Relaxed structures: ZnCdSSe

A uniaxial stress strained ZnCdSSe along [010]. Positive strain is tensile. Indices refer to the conventional cell of the ordered crystal (Pm). The atoms and the rest of the lattice relaxed, so that the only stress is the imposed one.

ZnCdSSe (Pm), relaxed in r2SCAN (VASP):
{"group": "Pm", "cell": {"a": 7.101, "b": 4.053, "c": 7.11, "beta": 110.45}, "sites": [["Cd", "1a", 0.5037, 0, 0.5107], ["Cd", "1a", 0.9967, 0, 0.9895], ["S", "1a", 0.8878, 0, 0.6101], ["S", "1b", 0.3615, 0.5, 0.6365], ["Se", "1a", 0.3884, 0, 0.1156], ["Se", "1b", 0.8631, 0.5, 0.1387], ["Zn", "1b", 0.0038, 0.5, 0.5105], ["Zn", "1b", 0.4951, 0.5, 0.9884]]}

ZnCdSSe (Pm), -2% uniaxial strain along [010], relaxed in r2SCAN (VASP):
{"group": "Pm", "cell": {"a": 7.163, "b": 3.972, "c": 7.169, "beta": 111.14}, "sites": [["Cd", "1a", 0.5049, 0, 0.5105], ["Cd", "1a", 0.9983, 0, 0.9883], ["S", "1a", 0.8868, 0, 0.6108], ["S", "1b", 0.3603, 0.5, 0.6376], ["Se", "1a", 0.3878, 0, 0.1173], ["Se", "1b", 0.8621, 0.5, 0.1389], ["Zn", "1b", 0.0039, 0.5, 0.5088], ["Zn", "1b", 0.4958, 0.5, 0.9878]]}

ZnCdSSe (Pm), -2% uniaxial strain along [010], relaxed in PBE (VASP):
{"group": "Pm", "cell": {"a": 7.228, "b": 4.017, "c": 7.237, "beta": 110.93}, "sites": [["Cd", "1a", 0.504, 0, 0.5089], ["Cd", "1a", 0.9975, 0, 0.9883], ["S", "1a", 0.886, 0, 0.6115], ["S", "1b", 0.3614, 0.5, 0.6371], ["Se", "1a", 0.3867, 0, 0.1164], ["Se", "1b", 0.8629, 0.5, 0.1396], ["Zn", "1b", 0.0049, 0.5, 0.5108], ["Zn", "1b", 0.4967, 0.5, 0.9875]]}

ZnCdSSe (Pm), -1% uniaxial strain along [010], relaxed in r2SCAN (VASP):
{"group": "Pm", "cell": {"a": 7.132, "b": 4.012, "c": 7.14, "beta": 110.8}, "sites": [["Cd", "1a", 0.5042, 0, 0.5105], ["Cd", "1a", 0.9975, 0, 0.9889], ["S", "1a", 0.8873, 0, 0.6104], ["S", "1b", 0.3609, 0.5, 0.637], ["Se", "1a", 0.3881, 0, 0.1164], ["Se", "1b", 0.8627, 0.5, 0.1388], ["Zn", "1b", 0.0037, 0.5, 0.5098], ["Zn", "1b", 0.4955, 0.5, 0.9881]]}

ZnCdSSe (Pm), -1% uniaxial strain along [010], relaxed in PBE (VASP):
{"group": "Pm", "cell": {"a": 7.199, "b": 4.058, "c": 7.208, "beta": 110.6}, "sites": [["Cd", "1a", 0.5037, 0, 0.5094], ["Cd", "1a", 0.9968, 0, 0.9889], ["S", "1a", 0.8866, 0, 0.6112], ["S", "1b", 0.3619, 0.5, 0.6366], ["Se", "1a", 0.3871, 0, 0.1159], ["Se", "1b", 0.8632, 0.5, 0.1392], ["Zn", "1b", 0.0047, 0.5, 0.511], ["Zn", "1b", 0.496, 0.5, 0.9879]]}

ZnCdSSe (Pm), +1% uniaxial strain along [010], relaxed in r2SCAN (VASP):
{"group": "Pm", "cell": {"a": 7.07, "b": 4.093, "c": 7.078, "beta": 110.06}, "sites": [["Cd", "1a", 0.5033, 0, 0.511], ["Cd", "1a", 0.9959, 0, 0.9901], ["S", "1a", 0.8884, 0, 0.6097], ["S", "1b", 0.3621, 0.5, 0.6361], ["Se", "1a", 0.3886, 0, 0.1149], ["Se", "1b", 0.8633, 0.5, 0.1384], ["Zn", "1b", 0.0038, 0.5, 0.511], ["Zn", "1b", 0.4946, 0.5, 0.9887]]}

ZnCdSSe (Pm), +1% uniaxial strain along [010], relaxed in PBE (VASP):
{"group": "Pm", "cell": {"a": 7.139, "b": 4.14, "c": 7.148, "beta": 109.9}, "sites": [["Cd", "1a", 0.5032, 0, 0.5104], ["Cd", "1a", 0.9956, 0, 0.9901], ["S", "1a", 0.8878, 0, 0.6105], ["S", "1b", 0.3628, 0.5, 0.6357], ["Se", "1a", 0.3879, 0, 0.1148], ["Se", "1b", 0.8636, 0.5, 0.1384], ["Zn", "1b", 0.0043, 0.5, 0.5116], ["Zn", "1b", 0.4948, 0.5, 0.9885]]}

ZnCdSSe (Pm), +2% uniaxial strain along [010], relaxed in r2SCAN (VASP):
{"group": "Pm", "cell": {"a": 7.038, "b": 4.134, "c": 7.046, "beta": 109.66}, "sites": [["Cd", "1a", 0.5028, 0, 0.5113], ["Cd", "1a", 0.9952, 0, 0.9907], ["S", "1a", 0.8888, 0, 0.6094], ["S", "1b", 0.3625, 0.5, 0.6357], ["Se", "1a", 0.389, 0, 0.1141], ["Se", "1b", 0.8637, 0.5, 0.1382], ["Zn", "1b", 0.0037, 0.5, 0.5116], ["Zn", "1b", 0.4942, 0.5, 0.989]]}

ZnCdSSe (Pm), +2% uniaxial strain along [010], relaxed in PBE (VASP):
{"group": "Pm", "cell": {"a": 7.109, "b": 4.181, "c": 7.117, "beta": 109.54}, "sites": [["Cd", "1a", 0.5028, 0, 0.5109], ["Cd", "1a", 0.9951, 0, 0.9907], ["S", "1a", 0.8883, 0, 0.6102], ["S", "1b", 0.3631, 0.5, 0.6353], ["Se", "1a", 0.3884, 0, 0.1143], ["Se", "1b", 0.8639, 0.5, 0.138], ["Zn", "1b", 0.0041, 0.5, 0.5118], ["Zn", "1b", 0.4943, 0.5, 0.9888]]}

ZnCdSSe (Pm), +2% uniaxial strain along [010], other dimensions held, relaxed in r2SCAN (VASP):
{"group": "Pm", "cell": {"a": 7.101, "b": 4.134, "c": 7.11, "beta": 110.45}, "sites": [["Cd", "1a", 0.5024, 0, 0.5111], ["Cd", "1a", 0.9956, 0, 0.9909], ["S", "1a", 0.8884, 0, 0.6098], ["S", "1b", 0.3624, 0.5, 0.6357], ["Se", "1a", 0.3892, 0, 0.1142], ["Se", "1b", 0.8641, 0.5, 0.1379], ["Zn", "1b", 0.0034, 0.5, 0.5114], ["Zn", "1b", 0.4945, 0.5, 0.989]]}

ZnCdSSe (Pm), +2% uniaxial strain along [010], other dimensions held, relaxed in PBE (VASP):
{"group": "Pm", "cell": {"a": 7.169, "b": 4.181, "c": 7.178, "beta": 110.26}, "sites": [["Cd", "1a", 0.5024, 0, 0.5106], ["Cd", "1a", 0.9954, 0, 0.9908], ["S", "1a", 0.8878, 0, 0.6105], ["S", "1b", 0.3631, 0.5, 0.6354], ["Se", "1a", 0.3884, 0, 0.1143], ["Se", "1b", 0.8643, 0.5, 0.1377], ["Zn", "1b", 0.0039, 0.5, 0.5117], ["Zn", "1b", 0.4947, 0.5, 0.9889]]}
